Relaxed structures: NaHCN2

The amount of P in NaHCN2 was varied, by putting it in place of one N atom (4-fold site) in cells of 40 and 20 atoms. In each cell the atoms and the lattice relaxed.

NaHCN2 (Pbcm), relaxed in PBEsol:
{"group": "Pbcm", "cell": {"a": 3.442, "b": 10.376, "c": 6.482}, "sites": [["C", "4d", 0.1922, 0.0491, 0.75], ["H", "4d", 0.1797, 0.0893, 0.25], ["N", "4d", 0.1145, 0.5709, 0.25], ["N", "4d", 0.2925, 0.1598, 0.75], ["Na", "4c", 0.2371, 0.75, 0]]}

P substituting for N (4-fold site) in NaHCN2 (Pbcm), 6.25% P, relaxed in PBEsol (doubtful):
40
Lattice="-7.0201 0.0169 0.0146 3.4969 0.0238 6.5821 -0.0253 10.4851 0.0513" pbc="T T T"
Na -4.467 2.641 0.031
Na -2.559 7.658 0.071
N -0.406 0.72 1.518
H -2.993 0.917 1.574
H 0.609 0.896 1.557
N -2.522 3.506 1.588
N 0.334 5.928 1.611
N -1.02 8.803 1.58
C -0.694 9.957 1.574
N -3.995 0.697 1.676
N -6.006 3.57 1.698
C -2.788 4.674 1.662
C 0.642 4.694 1.652
N -2.964 5.933 1.727
H -0.683 6.092 1.679
N -4.515 8.758 1.73
C -4.232 9.924 1.732
H -3.949 6.199 1.859
Na -0.933 2.511 3.218
Na 0.912 7.623 3.207
Na -4.268 2.691 3.282
Na -2.582 8.061 3.398
P 0.204 9.803 4.807
C 0.701 0.955 4.936
N -2.524 1.668 4.926
N 1.029 2.097 4.945
H 0.359 4.199 4.857
H -2.72 4.372 4.869
N -3.745 4.507 4.91
N -0.613 4.533 4.913
C -4.092 5.73 4.915
N 2.512 6.841 4.909
C -2.914 0.531 4.952
C -0.74 5.799 4.956
N -0.971 6.976 5
N -3.282 9.793 5.021
H -4.307 9.668 5.127
H -0.734 9.89 5.877
Na 2.751 2.716 6.561
Na -2.697 7.895 6.587

P substituting for N (4-fold site) in NaHCN2 (Pbcm), 12.5% P, relaxed in PBEsol:
20
Lattice="-4.5033 0.1601 0 0 0 -6.9737 0.5053 -9.3358 0" pbc="T T T"
Na -2.932 -2.424 -6.869
H -3.477 -8.678 -5.23
N 0.058 -8.484 -5.23
N -1.689 -5.658 -5.23
C -2.649 -4.942 -5.23
H -0.04 -4.647 -5.23
N -3.586 -4.078 -5.23
N -2.16 -0.93 -5.23
C -1.287 -0.115 -5.23
Na -2.932 -2.424 -3.592
Na -0.687 -6.921 -3.467
C -3.065 -8.649 -1.743
N -2.329 -7.721 -1.743
N -0.134 -5.262 -1.743
H -3.676 -4.709 -1.743
C -1.052 -4.378 -1.743
N -1.987 -3.627 -1.743
P -4.439 -0.815 -1.743
H -1.231 -0.376 -1.743
Na -0.687 -6.921 -0.02
